Crystal record: Tl4H4Te3Se (P1)

This crystal was modelled from InHSe (P-1) by replacing In by Tl, then replacing 75% of the Se by Te in an ordered pattern.

Method
VASP relaxed the cell in HSE06+D3, with PBE PAW potentials (H, Se, Te_GW, Tl_d), a 520 eV cutoff, Gaussian smearing of 0.02 eV, 25% exact exchange screened at 0.2 1/Å, and energies, forces and stresses corrected to twice the k-points along each axis by r2SCAN's change. A copy was also relaxed with r2SCAN+D3(BJ) (our DFT code).

Computing times, on virtual CPUs of a shared AMD EPYC server
Method | k-points | One run
HSE06+D3 (VASP) | 3×2×1 | not given
r2SCAN+D3(BJ) (our DFT code) | 6×4×3 | 2.9 min on 1 CPU
r2SCAN+rVV10 (VASP) | 6×4×3 | not given
One run is the wall time to compute the 12-atom cell from scratch, at fixed geometry with those k-points, plus any analysis of its bands, orbitals and charges, which differs between methods. Semilocal runs correct the energies, forces and stresses of HSE06+D3 (VASP) for a coarse k-mesh, and a single run's time leaves them out.

Spin-orbit coupling is left out of the properties listed below, though the crystal holds Te and Tl. HSE06+D3 (VASP): In tests on layered crystals, this functional mostly had a layer's own lattice within 1%, but put the layers 2 to 3% too far apart. The HSE06+D3 k-mesh is coarse, which can put its gap about 0.1 eV off.

Structure
Triclinic, P1 (No. 1), with a = 4.379 Å, b = 7.553 Å, c = 11.481 Å, α = 71.5°, β = 79.8°, γ = 90.0°
H (0.675, 0.211, 0.9826), (0.179, 0.759, 0.9984), (0.830, 0.228, 0.9970), (0.317, 0.816, 0.9990)
Te (0.123, 0.291, 0.2389), (0.620, 0.787, 0.2463), (0.876, 0.705, 0.7679)
Se (0.387, 0.216, 0.7461)
Tl (0.061, 0.556, 0.3737), (0.561, 0.063, 0.3734), (0.436, 0.940, 0.6383), (0.937, 0.428, 0.6383)

Properties
Method | Band gap (eV) | Formation energy (eV/atom) | Volume per atom (Å³)
HSE06+D3 | 0.93 | n/a | 29.49
r2SCAN+D3(BJ) | 0.66 | −0.078 | 28.85

In HSE06+D3 the conduction edge is mainly Te p and Tl s. rVV10 in our DFT code disagrees on the band gap, giving 0.12 eV. PBEsol+D3(BJ) in the program GPAW disagrees on the band gap, giving 0.41 eV.

Stability
At 0 K, HSE06+D3 finds it unstable, with imaginary vibration at the zone centre (down to 137i cm⁻¹).